Relaxed structures: NbMo3S4Se4

In NbMo3S4Se4, one S atom in 16 (next to 3 Mo) was replaced by Cl, Br or I. All runs used one cell of 48 atoms, in which the atoms and the lattice relaxed.

NbMo3S4Se4 (Pmm2), relaxed in r2SCAN+D3(BJ):
{"group": "Pmm2", "cell": {"a": 3.28, "b": 12.555, "c": 5.676}, "sites": [["Mo", "1b", 0, 0.5, 0.8499], ["Mo", "1c", 0.5, 0, 0.6618], ["Mo", "1d", 0.5, 0.5, 0.3372], ["Nb", "1a", 0, 0, 0.1514], ["S", "2g", 0, 0.1225, 0.8181], ["S", "2g", 0, 0.3786, 0.1771], ["Se", "2h", 0.5, 0.1345, 0.3281], ["Se", "2h", 0.5, 0.3683, 0.6766]]}

NbMo3S4Se4 (Pmm2), relaxed in rVV10:
{"group": "Pmm2", "cell": {"a": 3.328, "b": 12.672, "c": 5.76}, "sites": [["Mo", "1b", 0, 0.5, 0.8518], ["Mo", "1c", 0.5, 0, 0.6603], ["Mo", "1d", 0.5, 0.5, 0.3385], ["Nb", "1a", 0, 0, 0.1496], ["S", "2g", 0, 0.1231, 0.8167], ["S", "2g", 0, 0.3779, 0.1788], ["Se", "2h", 0.5, 0.1359, 0.3262], ["Se", "2h", 0.5, 0.367, 0.6782]]}

NbMo3S4Se4 (Pmm2), relaxed in r2SCAN+D3(BJ)-ATM:
{"group": "Pmm2", "cell": {"a": 3.284, "b": 12.671, "c": 5.686}, "sites": [["Mo", "1b", 0, 0.5, 0.8496], ["Mo", "1c", 0.5, 0, 0.6622], ["Mo", "1d", 0.5, 0.5, 0.3368], ["Nb", "1a", 0, 0, 0.1517], ["S", "2g", 0, 0.1213, 0.8184], ["S", "2g", 0, 0.3797, 0.1768], ["Se", "2h", 0.5, 0.1333, 0.3285], ["Se", "2h", 0.5, 0.3696, 0.6762]]}

Cl substituting for S (next to 3 Mo) in NbMo3S4Se4 (Pmm2), 1 in 16, relaxed in r2SCAN+D3(BJ):
48
Lattice="-6.5557 -0.0051 -5.6725 6.5557 -0.0051 -5.6725 0 -12.5232 -0.0112" pbc="T T T"
Nb 0 -0.009 -10.483
S 0 -7.754 -10.347
Cl 0 -4.663 -10.348
Se -1.639 -10.844 -9.492
Se 1.639 -10.844 -9.492
Se -1.642 -1.695 -9.476
Se 1.642 -1.695 -9.476
Mo -1.669 -6.268 -9.429
Mo 1.669 -6.268 -9.429
Mo -1.639 -0.006 -7.584
Mo 1.639 -0.006 -7.584
Se -1.654 -7.937 -7.524
Se 1.654 -7.937 -7.524
Se -1.654 -4.617 -7.502
Se 1.654 -4.617 -7.502
S -3.279 -10.991 -6.711
S 0 -10.99 -6.711
S 3.279 -10.991 -6.711
S -3.277 -1.546 -6.697
S 0 -1.546 -6.698
S 3.277 -1.546 -6.697
Mo -3.292 -6.275 -6.526
Mo 0 -6.28 -6.549
Mo 3.292 -6.275 -6.526
Nb -3.276 -0.004 -4.811
Nb 0 -0.006 -4.811
Nb 3.276 -0.004 -4.811
S -3.28 -7.803 -4.663
S 0 -7.801 -4.685
S 3.28 -7.803 -4.663
S -3.268 -4.74 -4.678
S 0 -4.744 -4.696
S 3.268 -4.74 -4.678
Se -1.638 -10.84 -3.82
Se 1.638 -10.84 -3.82
Mo -1.637 -6.266 -3.774
Mo 1.637 -6.266 -3.774
Se -1.639 -1.694 -3.806
Se 1.639 -1.694 -3.806
Se -1.64 -4.605 -1.859
Se 1.64 -4.605 -1.859
Mo -1.64 -0.003 -1.914
Mo 1.64 -0.003 -1.914
Se -1.623 -7.93 -1.846
Se 1.623 -7.93 -1.846
S 0 -10.988 -1.039
S 0 -1.54 -1.026
Mo 0 -6.26 -0.889

Cl substituting for S (next to 3 Mo) in NbMo3S4Se4 (Pmm2), 1 in 16, relaxed in rVV10:
48
Lattice="-6.6552 -0.0065 -5.7551 6.6552 -0.0065 -5.7551 0 -12.6513 -0.0145" pbc="T T T"
Nb 0 -0.012 -10.646
S 0 -7.841 -10.488
Cl 0 -4.702 -10.491
Se -1.664 -10.942 -9.644
Se 1.664 -10.942 -9.644
Mo -1.697 -6.335 -9.559
Mo 1.697 -6.335 -9.559
Se -1.667 -1.729 -9.624
Se 1.667 -1.729 -9.624
Mo -1.664 -0.008 -7.702
Mo 1.664 -0.008 -7.702
Se -1.679 -8.036 -7.625
Se 1.679 -8.036 -7.625
Se -1.68 -4.65 -7.604
Se 1.68 -4.65 -7.604
S -3.329 -11.098 -6.821
S 0 -11.097 -6.82
S 3.329 -11.098 -6.821
S -3.327 -1.571 -6.802
S 0 -1.571 -6.804
S 3.327 -1.571 -6.802
Mo -3.343 -6.342 -6.611
Mo 0 -6.346 -6.636
Mo 3.343 -6.342 -6.611
Nb -3.326 -0.005 -4.891
Nb 0 -0.008 -4.892
Nb 3.326 -0.005 -4.891
S 0 -4.787 -4.757
S -3.329 -7.892 -4.722
S 0 -7.889 -4.745
S 3.329 -7.892 -4.722
S -3.317 -4.783 -4.738
S 3.317 -4.783 -4.738
Se -1.663 -10.937 -3.89
Se 1.663 -10.937 -3.89
Se -1.664 -1.727 -3.872
Se 1.664 -1.727 -3.872
Mo -1.661 -6.33 -3.824
Mo 1.661 -6.33 -3.824
Se -1.648 -8.028 -1.865
Se 1.648 -8.028 -1.865
Se -1.664 -4.636 -1.878
Se 1.664 -4.636 -1.878
Mo -1.664 -0.004 -1.95
Mo 1.664 -0.004 -1.95
S 0 -11.093 -1.066
S 0 -1.564 -1.048
Mo 0 -6.325 -0.895

Br substituting for S (next to 3 Mo) in NbMo3S4Se4 (Pmm2), 1 in 16, relaxed in r2SCAN+D3(BJ):
48
Lattice="-6.5638 -0.0134 -5.6808 6.5638 -0.0134 -5.6808 0 -12.5565 -0.0297" pbc="T T T"
Nb 0 -12.575 -10.519
S 0 -7.768 -10.377
Br 0 -4.551 -10.388
Se -1.641 -10.888 -9.517
Se 1.641 -10.888 -9.517
Mo -1.685 -6.304 -9.452
Mo 1.685 -6.304 -9.452
Se -1.648 -1.696 -9.475
Se 1.648 -1.696 -9.475
Mo -1.642 -12.567 -7.612
Mo 1.642 -12.567 -7.612
Se -1.656 -7.975 -7.548
Se 1.656 -7.975 -7.548
Se -1.662 -4.657 -7.518
Se 1.662 -4.657 -7.518
S -3.285 -11.029 -6.733
S 0 -11.028 -6.731
S 3.285 -11.029 -6.733
S -3.282 -1.55 -6.696
S 0 -1.551 -6.697
S 3.282 -1.55 -6.696
Mo -3.297 -6.316 -6.552
Mo 0 -6.319 -6.573
Mo 3.297 -6.316 -6.552
Nb -3.277 -12.56 -4.84
Nb 0 -12.565 -4.841
Nb 3.277 -12.56 -4.84
S -3.286 -7.842 -4.687
S 0 -7.843 -4.712
S 3.286 -7.842 -4.687
S -3.26 -4.778 -4.705
S 0 -4.785 -4.721
S 3.26 -4.778 -4.705
Se -1.638 -10.875 -3.837
Se 1.638 -10.875 -3.837
Mo -1.637 -6.308 -3.802
Mo 1.637 -6.308 -3.802
Se -1.64 -1.694 -3.801
Se 1.64 -1.694 -3.801
Mo -1.642 -12.558 -1.939
Mo 1.642 -12.558 -1.939
Se -1.626 -7.964 -1.865
Se 1.626 -7.964 -1.865
Se -1.649 -4.641 -1.898
Se 1.649 -4.641 -1.898
S 0 -11.02 -1.053
S 0 -1.536 -1.017
Mo 0 -6.286 -0.927

Br substituting for S (next to 3 Mo) in NbMo3S4Se4 (Pmm2), 1 in 16, relaxed in rVV10:
48
Lattice="-6.6634 -0.0172 -5.764 6.6634 -0.0172 -5.764 0 -12.6857 -0.0382" pbc="T T T"
Nb 0 -12.71 -10.691
S 0 -7.858 -10.523
Br 0 -4.588 -10.537
Se -1.666 -10.99 -9.675
Se 1.666 -10.99 -9.675
Mo -1.714 -6.376 -9.586
Mo 1.714 -6.376 -9.586
Se -1.674 -1.731 -9.622
Se 1.674 -1.731 -9.622
Mo -1.666 -12.7 -7.738
Mo 1.666 -12.7 -7.738
Se -1.68 -8.079 -7.652
Se 1.68 -8.079 -7.652
Se -1.688 -4.695 -7.624
Se 1.688 -4.695 -7.624
S -3.335 -11.139 -6.849
S 0 -11.138 -6.846
S 3.335 -11.139 -6.849
S -3.331 -1.578 -6.8
S 0 -1.579 -6.802
S 3.331 -1.578 -6.8
Mo 0 -6.389 -6.664
Mo -3.348 -6.387 -6.641
Mo 3.348 -6.387 -6.641
Nb -3.326 -12.692 -4.93
Nb 0 -12.698 -4.93
Nb 3.326 -12.692 -4.93
S 0 -7.934 -4.775
S -3.309 -4.823 -4.769
S 0 -4.83 -4.787
S 3.309 -4.823 -4.769
S -3.335 -7.933 -4.75
S 3.335 -7.933 -4.75
Se -1.663 -10.975 -3.912
Se 1.663 -10.975 -3.912
Mo -1.662 -6.375 -3.855
Mo 1.662 -6.375 -3.855
Se -1.666 -1.729 -3.866
Se 1.666 -1.729 -3.866
Mo -1.667 -12.689 -1.982
Mo 1.667 -12.689 -1.982
Se -1.652 -8.065 -1.888
Se 1.652 -8.065 -1.888
Se -1.674 -4.675 -1.922
Se 1.674 -4.675 -1.922
S 0 -11.127 -1.086
S 0 -1.56 -1.038
Mo 0 -6.354 -0.938

I substituting for S (next to 3 Mo) in NbMo3S4Se4 (Pmm2), 1 in 16, relaxed in r2SCAN+D3(BJ):
48
Lattice="-6.5742 -0.0263 -5.6927 6.5742 -0.0263 -5.6927 0 -12.6393 -0.0581" pbc="T T T"
Nb 0 -12.663 -10.555
I 0 -4.456 -10.452
S 0 -7.828 -10.424
Se -1.645 -10.979 -9.553
Se 1.645 -10.979 -9.553
Mo -1.701 -6.383 -9.49
Mo 1.701 -6.383 -9.49
Se -1.659 -1.69 -9.47
Se 1.659 -1.69 -9.47
Mo -1.644 -12.648 -7.636
Mo 1.644 -12.648 -7.636
Se -1.655 -8.055 -7.584
Se 1.655 -8.055 -7.584
Se -1.669 -4.739 -7.547
Se 1.669 -4.739 -7.547
S -3.291 -11.11 -6.765
S 0 -11.109 -6.76
S 3.291 -11.11 -6.765
S 0 -1.552 -6.693
S -3.287 -1.549 -6.691
S 3.287 -1.549 -6.691
Mo -3.301 -6.4 -6.594
Mo 0 -6.4 -6.608
Mo 3.301 -6.4 -6.594
Nb -3.277 -12.635 -4.867
Nb 0 -12.645 -4.867
Nb 3.277 -12.635 -4.867
S 0 -7.928 -4.75
S 0 -4.867 -4.757
S -3.294 -7.92 -4.726
S 3.294 -7.92 -4.726
S -3.249 -4.856 -4.748
S 3.249 -4.856 -4.748
Se -1.639 -10.952 -3.863
Se 1.639 -10.952 -3.863
Mo -1.638 -6.393 -3.843
Mo 1.638 -6.393 -3.843
Se -1.643 -1.688 -3.792
Se 1.643 -1.688 -3.792
Mo -1.648 -12.629 -1.958
Mo 1.648 -12.629 -1.958
Se -1.662 -4.716 -1.954
Se 1.662 -4.716 -1.954
Se -1.633 -8.037 -1.895
Se 1.633 -8.037 -1.895
S 0 -11.093 -1.074
Mo 0 -6.35 -0.978
S 0 -1.518 -1.005

I substituting for S (next to 3 Mo) in NbMo3S4Se4 (Pmm2), 1 in 16, relaxed in rVV10:
48
Lattice="-6.6733 -0.0335 -5.7764 6.6733 -0.0335 -5.7764 0 -12.7704 -0.0742" pbc="T T T"
Nb 0 -12.804 -10.733
S 0 -7.927 -10.577
I 0 -4.503 -10.612
Se -1.67 -11.088 -9.717
Se 1.67 -11.088 -9.717
Mo -1.73 -6.463 -9.632
Mo 1.73 -6.463 -9.632
Se -1.685 -1.728 -9.613
Se 1.685 -1.728 -9.613
Mo -1.668 -12.787 -7.765
Mo 1.668 -12.787 -7.765
Se -1.679 -8.166 -7.695
Se 1.679 -8.166 -7.695
Se -1.695 -4.782 -7.661
Se 1.695 -4.782 -7.661
S -3.342 -11.225 -6.886
S 0 -11.225 -6.88
S 3.342 -11.225 -6.886
S -3.336 -1.581 -6.792
S 0 -1.583 -6.794
S 3.336 -1.581 -6.792
Mo -3.352 -6.476 -6.691
Mo 0 -6.475 -6.706
Mo 3.352 -6.476 -6.691
Nb -3.325 -12.77 -4.962
Nb 0 -12.783 -4.96
Nb 3.325 -12.77 -4.962
S -3.343 -8.017 -4.795
S 0 -8.023 -4.82
S 3.343 -8.017 -4.795
S -3.298 -4.906 -4.821
S 0 -4.916 -4.831
S 3.298 -4.906 -4.821
Se -1.663 -11.056 -3.943
Se 1.663 -11.056 -3.943
Mo -1.663 -6.464 -3.904
Mo 1.663 -6.464 -3.904
Se -1.668 -1.725 -3.853
Se 1.668 -1.725 -3.853
Mo -1.673 -12.762 -2.006
Mo 1.673 -12.762 -2.006
Se -1.687 -4.753 -1.988
Se 1.687 -4.753 -1.988
Se -1.659 -8.141 -1.924
Se 1.659 -8.141 -1.924
S 0 -11.201 -1.112
Mo 0 -6.421 -0.997
S 0 -1.541 -1.022

I substituting for S (next to 3 Mo) in NbMo3S4Se4 (Pmm2), 1 in 16, relaxed in r2SCAN+D3(BJ)-ATM:
48
Lattice="-6.5853 -0.0271 -5.7025 6.5853 -0.0271 -5.7025 0 -12.7464 -0.0595" pbc="T T T"
Nb 0 -12.773 -10.572
I 0 -4.503 -10.471
S 0 -7.879 -10.444
Se -1.647 -11.088 -9.57
Se 1.647 -11.088 -9.57
Mo -1.704 -6.436 -9.509
Mo 1.704 -6.436 -9.509
Se -1.66 -1.693 -9.486
Se 1.66 -1.693 -9.486
Mo -1.646 -12.757 -7.65
Mo 1.646 -12.757 -7.65
Se -1.658 -8.11 -7.601
Se 1.658 -8.11 -7.601
Se -1.672 -4.795 -7.561
Se 1.672 -4.795 -7.561
S -3.296 -11.22 -6.777
S 0 -11.219 -6.772
S 3.296 -11.22 -6.777
S 0 -1.55 -6.702
S -3.292 -1.548 -6.701
S 3.292 -1.548 -6.701
Mo -3.307 -6.455 -6.607
Mo 0 -6.456 -6.621
Mo 3.307 -6.455 -6.607
Nb 0 -12.751 -4.874
Nb -3.284 -12.743 -4.874
Nb 3.284 -12.743 -4.874
S 0 -7.984 -4.76
S -3.253 -4.912 -4.758
S 0 -4.924 -4.768
S 3.253 -4.912 -4.758
S -3.301 -7.975 -4.735
S 3.301 -7.975 -4.735
Se -1.642 -11.06 -3.869
Se 1.642 -11.06 -3.869
Mo -1.641 -6.448 -3.852
Mo 1.641 -6.448 -3.852
Se -1.645 -1.687 -3.796
Se 1.645 -1.687 -3.796
Mo -1.651 -12.736 -1.961
Mo 1.651 -12.736 -1.961
Se -1.666 -4.771 -1.961
Se 1.666 -4.771 -1.961
Se -1.635 -8.091 -1.899
Se 1.635 -8.091 -1.899
S 0 -11.201 -1.075
Mo 0 -6.402 -0.982
S 0 -1.517 -1.005
